Hexagonal La2Ni8AlGa from first principles

This crystal was modelled from LaNi4Al (P-6m2) by replacing 50% of the Al by Ga in an ordered pattern.

PBEsol: plane-wave DFT (our DFT code), gave the structure
PET-OMat-S: machine-learned potential, relaxed for itself

Computing times, on virtual CPUs of a shared Intel Xeon (Granite Rapids) server
Method | k-points | One run
PBEsol (our DFT code) | 7×7×4 | 2.1 min on 1 CPU
r2SCAN+rVV10 (VASP) | 7×7×4 | not given
PET-OMat-S | n/a | under 1 s on 1 CPU
One run is the wall time to compute the 12-atom cell from scratch, at fixed geometry with those k-points, plus any analysis of its bands, orbitals and charges, which differs between methods.

The density of states is a broadened average over interpolated bands, and can be 20% or more from the value at the Fermi level itself. The properties listed below are for a state with no moment on Ni. The k-mesh alone can make changes of about 3% in the density of states, so its trend here is hardly resolved.

The crystal is hexagonal (P-6m2). Its primitive cell in fractional coordinates:
a, b, c = 5.113, 5.113, 7.654 Å; α, β, γ = 90°, 90°, 120°
Ga 0.6667 0.3333 0
Al 0.6667 0.3333 0.5
Ni 0.3333 0.6667 0
Ni 0.3333 0.6667 0.5
Ni 0.4971 0.9941 0.2501
Ni 0.4971 0.9941 0.7499
Ni 0.0059 0.5029 0.2501
Ni 0.0059 0.5029 0.7499
Ni 0.4971 0.5029 0.2501
Ni 0.4971 0.5029 0.7499
La 0 0 0
La 0 0 0.5

At 0 K, PBEsol finds no imaginary vibration at the zone centre, though PET-OMat-S finds a vibration that is very soft or unstable.

Formation energy (eV/atom): PBEsol gives −0.411, PET-OMat-S gives −0.418
Volume per atom (Å³): PBEsol gives 14.44, PET-OMat-S gives 14.95
Bulk modulus (GPa): PBEsol gives 141, PET-OMat-S gives 125
Density of states within 0.4 eV of E_F (states/eV per atom): PBEsol gives 0.68
Shear modulus (GPa): PBEsol gives 61, PET-OMat-S gives 53

It has no band gap in PBEsol, and the states at the Fermi level are mainly Ni d. PBE in the program GPAW has no result, as it didn't converge within the allowed steps.